Relaxed structures: HfZrBi

One point defect at a time was put into HfZrBi: Zr vacancy; Bi vacancy; Zr-on-Bi antisite. The perfect cell has 27 atoms. Its lattice was held, and the atoms relaxed.

A neutral Zr vacancy in HfZrBi (I4mm), 27-atom cell, relaxed in r2SCAN:
{"group": "I4mm", "cell": {"a": 11.334, "c": 9.75}, "sites": [["Bi", "2a", 0, 0, 0.3363], ["Bi", "8c", 0.168, 0.168, 0.8337], ["Bi", "8d", 0, 0.3334, 0.3287], ["Hf", "2a", 0, 0, 0.6757], ["Hf", "8c", 0.1625, 0.1625, 0.1645], ["Hf", "8d", 0, 0.3315, 0.6681], ["Zr", "8c", 0.1673, 0.1673, 0.496], ["Zr", "8d", 0, 0.3358, 0.9967]]}

A neutral Zr vacancy in HfZrBi (I4mm), 27-atom cell, relaxed in PBEsol:
{"group": "I4mm", "cell": {"a": 11.221, "c": 9.664}, "sites": [["Bi", "2a", 0, 0, 0.3379], ["Bi", "8c", 0.1678, 0.1678, 0.8342], ["Bi", "8d", 0, 0.3333, 0.3289], ["Hf", "2a", 0, 0, 0.6741], ["Hf", "8c", 0.1624, 0.1624, 0.1637], ["Hf", "8d", 0, 0.3315, 0.6668], ["Zr", "8c", 0.1674, 0.1674, 0.4969], ["Zr", "8d", 0, 0.3363, 0.9974]]}

A neutral Bi vacancy in HfZrBi (I4mm), 27-atom cell, relaxed in r2SCAN:
{"group": "I4mm", "cell": {"a": 11.334, "c": 9.75}, "sites": [["Bi", "8c", 0.1717, 0.1717, 0.163], ["Bi", "8d", 0, 0.3278, 0.6661], ["Hf", "2a", 0, 0, 0.0131], ["Hf", "8c", 0.1577, 0.1577, 0.498], ["Hf", "8d", 0, 0.3349, 0.0019], ["Zr", "2a", 0, 0, 0.3141], ["Zr", "8c", 0.1618, 0.1618, 0.8337], ["Zr", "8d", 0, 0.3329, 0.3293]]}

A neutral Bi vacancy in HfZrBi (I4mm), 27-atom cell, relaxed in PBEsol:
{"group": "I4mm", "cell": {"a": 11.221, "c": 9.664}, "sites": [["Bi", "8c", 0.173, 0.173, 0.1629], ["Bi", "8d", 0, 0.329, 0.6668], ["Hf", "2a", 0, 0, 0.0133], ["Hf", "8c", 0.1558, 0.1558, 0.4976], ["Hf", "8d", 0, 0.3348, 0.0008], ["Zr", "2a", 0, 0, 0.3116], ["Zr", "8c", 0.1611, 0.1611, 0.8343], ["Zr", "8d", 0, 0.3322, 0.3303]]}

A neutral Zr-on-Bi antisite in HfZrBi (I4mm), 27-atom cell, relaxed in r2SCAN:
{"group": "I4mm", "cell": {"a": 11.334, "c": 9.75}, "sites": [["Bi", "8c", 0.1664, 0.1664, 0.1647], ["Bi", "8d", 0, 0.3223, 0.6645], ["Hf", "2a", 0, 0, 0.9968], ["Hf", "8c", 0.1673, 0.1673, 0.4961], ["Hf", "8d", 0, 0.3389, 0.0043], ["Zr", "2a", 0, 0, 0.3308], ["Zr", "2a", 0, 0, 0.6669], ["Zr", "8c", 0.1686, 0.1686, 0.8354], ["Zr", "8d", 0, 0.3395, 0.3265]]}

A neutral Zr-on-Bi antisite in HfZrBi (I4mm), 27-atom cell, relaxed in PBEsol:
{"group": "I4mm", "cell": {"a": 11.221, "c": 9.664}, "sites": [["Bi", "8c", 0.1669, 0.1669, 0.1648], ["Bi", "8d", 0, 0.323, 0.6651], ["Hf", "2a", 0, 0, 0.9963], ["Hf", "8c", 0.1661, 0.1661, 0.4953], ["Hf", "8d", 0, 0.3384, 0.0031], ["Zr", "2a", 0, 0, 0.3302], ["Zr", "2a", 0, 0, 0.6676], ["Zr", "8c", 0.1679, 0.1679, 0.8359], ["Zr", "8d", 0, 0.3386, 0.3273]]}
